Relaxed structures: In3GaAl2N6

One point defect at a time was put into In3GaAl2N6: Ga-on-Al antisite (site 1 of 2); In-on-Al antisite (site 2 of 2); Al-on-In antisite (site 3 of 3). The perfect cell has 36 atoms. Its lattice was held, and the atoms relaxed.

In3GaAl2N6 (P3m1), relaxed in PBEsol (VASP):
{"group": "P3m1", "cell": {"a": 3.33, "c": 16.336}, "sites": [["Al", "1b", "1/3", "2/3", 0.8296], ["Al", "1c", "2/3", "1/3", 0.6814], ["Ga", "1c", "2/3", "1/3", 0.9814], ["In", "1b", "1/3", "2/3", 0.1508], ["In", "1b", "1/3", "2/3", 0.516], ["In", "1c", "2/3", "1/3", 0.3335], ["N", "1b", "1/3", "2/3", 0.0173], ["N", "1b", "1/3", "2/3", 0.3847], ["N", "1b", "1/3", "2/3", 0.7144], ["N", "1c", "2/3", "1/3", 0.2021], ["N", "1c", "2/3", "1/3", 0.5669], ["N", "1c", "2/3", "1/3", 0.862]]}

A neutral Ga-on-Al antisite (site 1 of 2) in In3GaAl2N6 (P3m1), 36-atom cell, relaxed in PBEsol (VASP):
{"group": "P31m", "cell": {"a": 5.769, "c": 16.336}, "sites": [["Al", "2b", "1/3", "2/3", 0.1704], ["Al", "3c", 0, 0.6651, 0.3194], ["Ga", "1a", 0, 0, 0.1706], ["Ga", "3c", 0, 0.6658, 0.0178], ["In", "1a", 0, 0, 0.4839], ["In", "1a", 0, 0, 0.8494], ["In", "2b", "1/3", "2/3", 0.4848], ["In", "2b", "1/3", "2/3", 0.8486], ["In", "3c", 0, 0.6672, 0.6665], ["N", "1a", 0, 0, 0.2887], ["N", "1a", 0, 0, 0.615], ["N", "1a", 0, 0, 0.9826], ["N", "2b", "1/3", "2/3", 0.2858], ["N", "2b", "1/3", "2/3", 0.6158], ["N", "2b", "1/3", "2/3", 0.9816], ["N", "3c", 0, 0.6586, 0.1369], ["N", "3c", 0, 0.6658, 0.4338], ["N", "3c", 0, 0.6673, 0.7977]]}

A neutral In-on-Al antisite (site 2 of 2) in In3GaAl2N6 (P3m1), 36-atom cell, relaxed in PBEsol (VASP):
{"group": "P31m", "cell": {"a": 5.769, "c": 16.336}, "sites": [["Al", "2b", "1/3", "2/3", 0.3181], ["Al", "3c", 0, 0.3407, 0.1674], ["Ga", "1a", 0, 0, 0.0189], ["Ga", "2b", "1/3", "2/3", 0.0159], ["In", "1a", 0, 0, 0.3173], ["In", "1a", 0, 0, 0.6649], ["In", "2b", "1/3", "2/3", 0.6697], ["In", "3c", 0, 0.3306, 0.8492], ["In", "3c", 0, 0.3412, 0.4873], ["N", "1a", 0, 0, 0.139], ["N", "1a", 0, 0, 0.4464], ["N", "1a", 0, 0, 0.7963], ["N", "2b", "1/3", "2/3", 0.134], ["N", "2b", "1/3", "2/3", 0.433], ["N", "2b", "1/3", "2/3", 0.8], ["N", "3c", 0, 0.3315, 0.9818], ["N", "3c", 0, 0.3373, 0.6179], ["N", "3c", 0, 0.3662, 0.2817]]}

A neutral Al-on-In antisite (site 3 of 3) in In3GaAl2N6 (P3m1), 36-atom cell, relaxed in PBEsol (VASP):
{"group": "P31m", "cell": {"a": 5.769, "c": 16.336}, "sites": [["Al", "1a", 0, 0, 0.3193], ["Al", "1a", 0, 0, 0.6637], ["Al", "2b", "1/3", "2/3", 0.3213], ["Al", "3c", 0, 0.3345, 0.1705], ["Ga", "1a", 0, 0, 0.018], ["Ga", "2b", "1/3", "2/3", 0.0159], ["In", "2b", "1/3", "2/3", 0.6664], ["In", "3c", 0, 0.3248, 0.8448], ["In", "3c", 0, 0.3293, 0.4883], ["N", "1a", 0, 0, 0.1382], ["N", "1a", 0, 0, 0.4339], ["N", "1a", 0, 0, 0.7823], ["N", "2b", "1/3", "2/3", 0.1365], ["N", "2b", "1/3", "2/3", 0.4373], ["N", "2b", "1/3", "2/3", 0.7977], ["N", "3c", 0, 0.3044, 0.6216], ["N", "3c", 0, 0.3308, 0.9796], ["N", "3c", 0, 0.3348, 0.2867]]}
